Relaxed structures: Sc2AlN3

Films of Sc2AlN3 with (10-10) faces were cut to different thicknesses. Each has the bulk's composition, and bare surfaces. Indices refer to the conventional cell of the ordered crystal (P-3m1). On the cubic axes of the simpler crystal in which Sc and Al aren't told apart, (10-10) is of the type {211}. The in-plane lattice was held at the bulk's, and all atoms relaxed.

The (10-10) surface of Sc2AlN3 (P-3m1), 5.3 Å film, relaxed in PBEsol (Quantum ESPRESSO):
12
Lattice="3.0754 0 0 0 7.4746 0 0 0 17.4393" pbc="T T F"
N 0 7.332 6.379
Sc 0 5.327 6.795
Al 1.538 0.121 7.331
N 1.538 4.082 7.373
Sc 0 2.585 8.007
N 1.538 1.379 8.651
N 0 6.096 8.789
Sc 1.538 4.889 9.433
N 0 3.393 10.067
Al 0 7.353 10.108
Sc 1.538 2.148 10.644
N 1.538 0.143 11.06

The (10-10) surface of Sc2AlN3 (P-3m1), 8.0 Å film, relaxed in PBEsol (Quantum ESPRESSO):
18
Lattice="3.0754 0 0 0 7.4746 0 0 0 20.1029" pbc="T T F"
N 0 0.764 6.689
Sc 0 5.169 6.699
N 1.538 3.959 7.222
Al 1.538 0.109 7.552
Sc 0 2.374 7.939
N 0 6.257 8.385
N 1.538 1.15 9.155
Sc 1.538 5.004 9.301
Al 0 0 10.051
N 0 3.737 10.051
Sc 1.538 2.47 10.801
N 1.538 6.325 10.948
N 0 1.218 11.718
Sc 0 5.1 12.164
Al 1.538 7.365 12.551
N 1.538 3.515 12.88
Sc 0 2.306 13.404
N 0 6.71 13.414

The (10-10) surface of Sc2AlN3 (P-3m1), 10.7 Å film, relaxed in PBEsol (Quantum ESPRESSO):
24
Lattice="3.0754 0 0 0 7.4746 0 0 0 22.7664" pbc="T T F"
N 0 0.759 6.704
Sc 0 5.185 6.681
N 1.538 3.983 7.219
Al 1.538 0.117 7.572
Sc 0 2.375 7.971
N 0 6.254 8.391
N 1.538 1.171 9.165
Sc 1.538 5.01 9.256
N 0 3.709 10.036
Al 0 7.473 10.108
Sc 1.538 2.448 10.845
N 1.538 6.362 10.954
N 0 1.112 11.813
Sc 0 5.026 11.922
Al 1.538 0.002 12.659
N 1.538 3.765 12.73
Sc 0 2.465 13.51
N 0 6.304 13.602
N 1.538 1.221 14.375
Sc 1.538 5.099 14.795
Al 0 7.357 15.195
N 0 3.492 15.547
Sc 1.538 2.29 16.085
N 1.538 6.716 16.062
